Relaxed structures: Sn2PF

In Sn2PF, every P atom was replaced by N or As. Each began in the structure of Sn2PF, and the atoms and the lattice relaxed within its symmetry.

Sn2AsF (Pmn21), held on the lattice of Sn2PF, relaxed in rev-vdW-DF2 (VASP):
{"group": "Pmn2_1", "cell": {"a": 3.896, "b": 9.936, "c": 4.967}, "sites": [["As", "2a", 0, 0.3834, 0.9899], ["F", "2a", 0, 0.9128, 0.574], ["Sn", "2a", 0, 0.1526, 0.3036], ["Sn", "2a", 0, 0.6458, 0.1325]]}
